Relaxed structures: TiMo3

The crystal structure of TiMo3 was changed from Immm to Fm-3m or P4/mmm. The composition was held, and the atoms and the lattice relaxed within each structure's symmetry.

TiMo3 (Immm), relaxed in AM05 (VASP):
{"group": "Immm", "cell": {"a": 3.13, "b": 4.39, "c": 8.855}, "sites": [["Mo", "2c", 0, 0, 0.5], ["Mo", "4j", 0, 0.5, 0.2443], ["Ti", "2a", 0, 0, 0]]}

TiMo3 (Immm), relaxed in OFR2 (VASP):
{"group": "Immm", "cell": {"a": 3.145, "b": 4.401, "c": 8.911}, "sites": [["Mo", "2c", 0, 0, 0.5], ["Mo", "4j", 0, 0.5, 0.2437], ["Ti", "2a", 0, 0, 0]]}

TiMo3 (Immm), relaxed in r2SCAN+D3(BJ)-ATM (our DFT code):
{"group": "Immm", "cell": {"a": 3.151, "b": 4.404, "c": 8.931}, "sites": [["Mo", "2c", 0, 0, 0.5], ["Mo", "4j", 0, 0.5, 0.2433], ["Ti", "2a", 0, 0, 0]]}

TiMo3 (Fm-3m), relaxed in OFR2 (VASP):
{"group": "Fm-3m", "cell": {"a": 6.264}, "sites": [["Mo", "4b", 0, 0, 0.5], ["Mo", "8c", 0.25, 0.25, 0.25], ["Ti", "4a", 0, 0, 0]]}

TiMo3 (Fm-3m), relaxed in r2SCAN+D3(BJ)-ATM (our DFT code):
{"group": "Fm-3m", "cell": {"a": 6.274}, "sites": [["Mo", "4b", 0, 0, 0.5], ["Mo", "8c", 0.25, 0.25, 0.25], ["Ti", "4a", 0, 0, 0]]}

TiMo3 (P4/mmm), relaxed in AM05 (VASP):
{"group": "P4/mmm", "cell": {"a": 4.409, "c": 3.12}, "sites": [["Mo", "1c", 0.5, 0.5, 0], ["Mo", "2e", 0, 0.5, 0.5], ["Ti", "1a", 0, 0, 0]]}

TiMo3 (P4/mmm), relaxed in OFR2 (VASP):
{"group": "P4/mmm", "cell": {"a": 4.428, "c": 3.135}, "sites": [["Mo", "1c", 0.5, 0.5, 0], ["Mo", "2e", 0, 0.5, 0.5], ["Ti", "1a", 0, 0, 0]]}

TiMo3 (P4/mmm), relaxed in r2SCAN+D3(BJ)-ATM (our DFT code):
{"group": "P4/mmm", "cell": {"a": 4.434, "c": 3.139}, "sites": [["Mo", "1c", 0.5, 0.5, 0], ["Mo", "2e", 0, 0.5, 0.5], ["Ti", "1a", 0, 0, 0]]}
